Relaxed structures: HfZrB

Biaxial strain was applied to HfZrB in the (001) plane. Positive strain is tensile. Indices refer to the conventional cell of the ordered crystal (P2/m). On the hexagonal axes of the simpler crystal in which Hf and Zr aren't told apart, (001) is of the type {0001}. The atoms and the rest of the lattice relaxed, so that the only stress is the imposed one.

HfZrB (P2/m), relaxed in r2SCAN (VASP):
{"group": "P2/m", "cell": {"a": 5.518, "b": 3.181, "c": 11.47, "beta": 99.02}, "sites": [["B", "2m", 0.3329, 0, 0.0006], ["B", "2n", 0.1659, 0.5, 0.9994], ["Hf", "2m", 0.0477, 0, 0.1494], ["Hf", "2m", 0.2004, 0, 0.6094], ["Zr", "2n", 0.2952, 0.5, 0.3882], ["Zr", "2n", 0.4492, 0.5, 0.8471]]}

HfZrB (P2/m), relaxed in PBEsol (GPAW):
{"group": "P2/m", "cell": {"a": 5.468, "b": 3.155, "c": 11.375, "beta": 99.06}, "sites": [["B", "2m", 0.3333, 0, 0.0006], ["B", "2n", 0.1663, 0.5, 0.9994], ["Hf", "2m", 0.0487, 0, 0.1507], ["Hf", "2m", 0.2018, 0, 0.6095], ["Zr", "2n", 0.2955, 0.5, 0.3885], ["Zr", "2n", 0.4493, 0.5, 0.8473]]}

HfZrB (P2/m), -1.6% biaxial strain in the (001) plane, relaxed in r2SCAN (VASP):
{"group": "P2/m", "cell": {"a": 5.429, "b": 3.13, "c": 11.568, "beta": 98.79}, "sites": [["B", "2m", 0.3332, 0, 0.0006], ["B", "2n", 0.1661, 0.5, 0.9993], ["Hf", "2m", 0.0477, 0, 0.1492], ["Hf", "2m", 0.2009, 0, 0.6094], ["Zr", "2n", 0.295, 0.5, 0.3871], ["Zr", "2n", 0.4492, 0.5, 0.8466]]}

HfZrB (P2/m), -1.6% biaxial strain in the (001) plane, relaxed in PBEsol (GPAW):
{"group": "P2/m", "cell": {"a": 5.38, "b": 3.104, "c": 11.485, "beta": 98.85}, "sites": [["B", "2m", 0.3335, 0, 0.0006], ["B", "2n", 0.1664, 0.5, 0.9993], ["Hf", "2m", 0.0487, 0, 0.1505], ["Hf", "2m", 0.2022, 0, 0.6097], ["Zr", "2n", 0.2952, 0.5, 0.3874], ["Zr", "2n", 0.4492, 0.5, 0.8472]]}

HfZrB (P2/m), -0.8% biaxial strain in the (001) plane, relaxed in r2SCAN (VASP):
{"group": "P2/m", "cell": {"a": 5.473, "b": 3.155, "c": 11.517, "beta": 98.91}, "sites": [["B", "2m", 0.333, 0, 0.0006], ["B", "2n", 0.166, 0.5, 0.9993], ["Hf", "2m", 0.0477, 0, 0.1493], ["Hf", "2m", 0.2006, 0, 0.6094], ["Zr", "2n", 0.2953, 0.5, 0.3877], ["Zr", "2n", 0.4492, 0.5, 0.8468]]}

HfZrB (P2/m), -0.8% biaxial strain in the (001) plane, relaxed in PBEsol (GPAW):
{"group": "P2/m", "cell": {"a": 5.424, "b": 3.13, "c": 11.43, "beta": 98.96}, "sites": [["B", "2m", 0.3334, 0, 0.0006], ["B", "2n", 0.1663, 0.5, 0.9994], ["Hf", "2m", 0.0488, 0, 0.1506], ["Hf", "2m", 0.2017, 0, 0.6095], ["Zr", "2n", 0.2957, 0.5, 0.3881], ["Zr", "2n", 0.4492, 0.5, 0.8473]]}

HfZrB (P2/m), +0.8% biaxial strain in the (001) plane, relaxed in r2SCAN (VASP):
{"group": "P2/m", "cell": {"a": 5.561, "b": 3.206, "c": 11.425, "beta": 99.13}, "sites": [["B", "2m", 0.3327, 0, 0.0006], ["B", "2n", 0.1658, 0.5, 0.9994], ["Hf", "2m", 0.0476, 0, 0.1493], ["Hf", "2m", 0.2006, 0, 0.6093], ["Zr", "2n", 0.2948, 0.5, 0.3885], ["Zr", "2n", 0.4493, 0.5, 0.8473]]}

HfZrB (P2/m), +0.8% biaxial strain in the (001) plane, relaxed in PBEsol (GPAW):
{"group": "P2/m", "cell": {"a": 5.512, "b": 3.18, "c": 11.325, "beta": 99.19}, "sites": [["B", "2m", 0.3332, 0, 0.0006], ["B", "2n", 0.1662, 0.5, 0.9995], ["Hf", "2m", 0.0488, 0, 0.1508], ["Hf", "2m", 0.2014, 0, 0.6095], ["Zr", "2n", 0.2957, 0.5, 0.3889], ["Zr", "2n", 0.4492, 0.5, 0.8474]]}

HfZrB (P2/m), +1.6% biaxial strain in the (001) plane, relaxed in r2SCAN (VASP):
{"group": "P2/m", "cell": {"a": 5.606, "b": 3.231, "c": 11.381, "beta": 99.26}, "sites": [["B", "2m", 0.3325, 0, 0.0006], ["B", "2n", 0.1657, 0.5, 0.9994], ["Hf", "2m", 0.0476, 0, 0.1493], ["Hf", "2m", 0.2005, 0, 0.6093], ["Zr", "2n", 0.2947, 0.5, 0.3888], ["Zr", "2n", 0.4492, 0.5, 0.8475]]}

HfZrB (P2/m), +1.6% biaxial strain in the (001) plane, relaxed in PBEsol (GPAW):
{"group": "P2/m", "cell": {"a": 5.555, "b": 3.205, "c": 11.274, "beta": 99.32}, "sites": [["B", "2m", 0.3331, 0, 0.0005], ["B", "2n", 0.1662, 0.5, 0.9995], ["Hf", "2m", 0.0488, 0, 0.1508], ["Hf", "2m", 0.2015, 0, 0.6094], ["Zr", "2n", 0.2954, 0.5, 0.3893], ["Zr", "2n", 0.4492, 0.5, 0.8475]]}

HfZrB (P2/m), +1.6% biaxial strain in the (001) plane, other dimensions held, relaxed in r2SCAN (VASP):
{"group": "P2/m", "cell": {"a": 5.606, "b": 3.231, "c": 11.475, "beta": 99.16}, "sites": [["B", "2m", 0.3326, 0, 0.0007], ["B", "2n", 0.1657, 0.5, 0.9994], ["Hf", "2m", 0.0473, 0, 0.1485], ["Hf", "2m", 0.2003, 0, 0.6093], ["Zr", "2n", 0.2949, 0.5, 0.3887], ["Zr", "2n", 0.4495, 0.5, 0.8482]]}

HfZrB (P2/m), +1.6% biaxial strain in the (001) plane, other dimensions held, relaxed in PBEsol (GPAW):
{"group": "P2/m", "cell": {"a": 5.555, "b": 3.205, "c": 11.379, "beta": 99.21}, "sites": [["B", "2m", 0.3331, 0, 0.0006], ["B", "2n", 0.1662, 0.5, 0.9995], ["Hf", "2m", 0.0484, 0, 0.1499], ["Hf", "2m", 0.2013, 0, 0.6094], ["Zr", "2n", 0.2955, 0.5, 0.3891], ["Zr", "2n", 0.4496, 0.5, 0.8483]]}
